Relaxed structures: Mn3Ir2Al3

A uniaxial stress strained Mn3Ir2Al3 along [0001]. Positive strain is tensile. The atoms and the rest of the lattice relaxed, so that the only stress is the imposed one.

Mn3Ir2Al3 (P-6m2), -2% uniaxial strain along [0001], spin-polarized, relaxed in PBE (VASP):
{"group": "P-6m2", "cell": {"a": 4.26, "c": 7.647}, "sites": [["Al", "1f", "2/3", "1/3", 0.5], ["Al", "2h", "1/3", "2/3", 0.1739], ["Ir", "1a", 0, 0, 0], ["Ir", "1d", "1/3", "2/3", 0.5], ["Mn", "1e", "2/3", "1/3", 0], ["Mn", "2g", 0, 0, 0.3365]]}

Mn3Ir2Al3 (P-6m2), -1% uniaxial strain along [0001], spin-polarized, relaxed in PBE (VASP):
{"group": "P-6m2", "cell": {"a": 4.255, "c": 7.725}, "sites": [["Al", "1f", "2/3", "1/3", 0.5], ["Al", "2h", "1/3", "2/3", 0.1741], ["Ir", "1a", 0, 0, 0], ["Ir", "1d", "1/3", "2/3", 0.5], ["Mn", "1e", "2/3", "1/3", 0], ["Mn", "2g", 0, 0, 0.3364]]}

Mn3Ir2Al3 (P-6m2), +1% uniaxial strain along [0001], spin-polarized, relaxed in PBE (VASP):
{"group": "P-6m2", "cell": {"a": 4.246, "c": 7.881}, "sites": [["Al", "1f", "2/3", "1/3", 0.5], ["Al", "2h", "1/3", "2/3", 0.1741], ["Ir", "1a", 0, 0, 0], ["Ir", "1d", "1/3", "2/3", 0.5], ["Mn", "1e", "2/3", "1/3", 0], ["Mn", "2g", 0, 0, 0.3351]]}

Mn3Ir2Al3 (P-6m2), +2% uniaxial strain along [0001], spin-polarized, relaxed in PBE (VASP):
{"group": "P-6m2", "cell": {"a": 4.242, "c": 7.959}, "sites": [["Al", "1f", "2/3", "1/3", 0.5], ["Al", "2h", "1/3", "2/3", 0.174], ["Ir", "1a", 0, 0, 0], ["Ir", "1d", "1/3", "2/3", 0.5], ["Mn", "1e", "2/3", "1/3", 0], ["Mn", "2g", 0, 0, 0.3345]]}

Mn3Ir2Al3 (P-6m2), +2% uniaxial strain along [0001], other dimensions held, spin-polarized, relaxed in PBE (VASP):
{"group": "P-6m2", "cell": {"a": 4.25, "c": 7.959}, "sites": [["Al", "1f", "2/3", "1/3", 0.5], ["Al", "2h", "1/3", "2/3", 0.174], ["Ir", "1a", 0, 0, 0], ["Ir", "1d", "1/3", "2/3", 0.5], ["Mn", "1e", "2/3", "1/3", 0], ["Mn", "2g", 0, 0, 0.3345]]}
